Computed properties of PdSnS2Te (C2/m)

PdSnS2Te was derived from PdGeS2Se (C2/m) by replacing Se by Te, then replacing Ge by Sn.

Method
VASP relaxed the cell in r2SCAN+rVV10, with PBE PAW potentials (S, Pd, Sn_d, Te), a 500 eV cutoff, Gaussian smearing of 0.02 eV. That geometry also served for the hybrid HSE06 (VASP) and OFR2 (VASP). A copy was also relaxed with rev-vdW-DF2 (VASP).

Computing times, on virtual CPUs of a shared Intel Xeon server
Method | k-points | One run
r2SCAN+rVV10 (VASP) | 7×7×3 | 5.5 min on 6 CPUs
rev-vdW-DF2 (VASP) | 7×7×3 | 2.5 min on 8 CPUs
r2SCAN (VASP) | 7×7×3 | 8.7 min on 1 CPU
OFR2 (VASP) | 7×7×3 | 3.6 min on 2 CPUs
HSE06 (VASP) | 4×4×2 | 10 min on 16 CPUs
One run is the wall time to compute the 10-atom cell from scratch, at fixed geometry with those k-points, plus any analysis of its bands, orbitals and charges, which differs between methods.

Spin-orbit coupling is left out of the properties listed below, though the crystal holds Te. The formation energy's elemental references include the S8 molecule. OFR2 is an orbital-free form of r2SCAN, made for metals, which takes the density's Laplacian in place of the kinetic energy density. OFR2 typically makes a semiconductor's gap 1.0 eV too narrow.

Structure
The crystal is monoclinic (C2/m). Its primitive cell in fractional coordinates:
a, b, c = 3.73, 7.883, 9.897 Å; α, β, γ = 111.19°, 90°, 103.68°
S 0.8681 0.7362 0.0153
S 0.1319 0.2638 0.9847
S 0.6649 0.3298 0.6608
S 0.3351 0.6702 0.3392
Sn 0.5764 0.1529 0.8185
Sn 0.4236 0.8471 0.1815
Te 0.6191 0.2382 0.3125
Te 0.3809 0.7618 0.6875
Pd 0.8721 0.7441 0.5013
Pd 0.1279 0.2559 0.4987

Sn has 3 S at 2.42 and 1 Te at 2.79 Å.

Properties
Band gap (eV): r2SCAN+rVV10 gives 1.00, HSE06 gives 1.63, rev-vdW-DF2 gives 0.69, OFR2 gives 0.87
Formation energy (eV/atom): r2SCAN+rVV10 gives −0.396, rev-vdW-DF2 gives −0.340
Volume per atom (Å³): r2SCAN+rVV10 gives 26.24, rev-vdW-DF2 gives 26.05
Harmonic-mean electron mass (m_e): r2SCAN+rVV10 gives 0.310, OFR2 gives 0.313
Harmonic-mean hole mass (m_e): r2SCAN+rVV10 gives 0.74, OFR2 gives 0.78

In r2SCAN+rVV10 the gap is indirect.